Computed properties of Cu2PtNiAl4 (Fmm2)

This crystal was derived from Pt3NiAl4 (P4/mmm; itself made from PtAl by substitution) by replacing 66.7% of the Pt by Cu in an ordered pattern, then rearranging the Cu and Pt atoms into a pattern of space group Fmm2.

Method
Our DFT code relaxed the cell in r2SCAN, with our DFT code's soft PAW datasets, plane waves to 500 eV, Gaussian smearing of 0.1 eV. That geometry also served for the hybrid HSE06 (our DFT code). A copy was also relaxed with the machine-learned potential MACE-MPA-0.

Computing times, on virtual CPUs of a shared AMD EPYC server
Method | k-points | One run
r2SCAN (our DFT code) | 7×7×7 | 3.5 min on 1 CPU
r2SCAN (VASP) | 7×7×7 | not given
r2SCAN+rVV10 (our DFT code) | 7×7×7 | 95 s on 2 CPUs
HSE06 (our DFT code) | 7×7×7 | 90 s on 16 CPUs
MACE-MPA-0 | n/a | under 1 s on 1 CPU
One run is the wall time to compute the 16-atom cell from scratch, at fixed geometry with those k-points, plus any analysis of its bands, orbitals and charges, which differs between methods.

The properties listed below are for a state with no moment on Ni. HSE06 tends to make a metal's bands too wide and its moments too large, so a GGA is often nearer to measurement. The density of states is a broadened average over interpolated bands, and can be 20% or more from the value at the Fermi level itself. The k-mesh alone can make changes of about 3% in the density of states, so its trend here is hardly resolved.

Structure
Orthorhombic, Fmm2 (No. 42), with a = 5.912 Å, b = 11.852 Å, c = 11.852 Å
Al 16e (0.248, 0.1313, 0.1222), 16e (0.255, 0.1296, 0.3778)
Ni 8c (0, 0.2502, 0.4988)
Cu 8c (0, 0.2510, 0.2512), 4a (0, 0, 0.7512), 4a (0, 0, 0.9986)
Pt 4a (0, 0, 0.2468), 4a (0, 0, 0.5037)

Properties
Method | Formation energy (eV/atom) | Volume per atom (Å³) | Bulk modulus (GPa) | Density of states within 0.4 eV of E_F (states/eV per atom)
r2SCAN | −0.568 | 12.98 | n/a | 0.23
HSE06 | n/a | n/a | n/a | 0.19
MACE-MPA-0 | −0.519 | 13.17 | 151 | n/a

It has no band gap in r2SCAN. It has none in HSE06 either. The force field EAM has no result, as it relaxes the crystal to another structure.

Stability
At 0 K, PBEsol in our DFT code finds no imaginary vibration at the zone centre.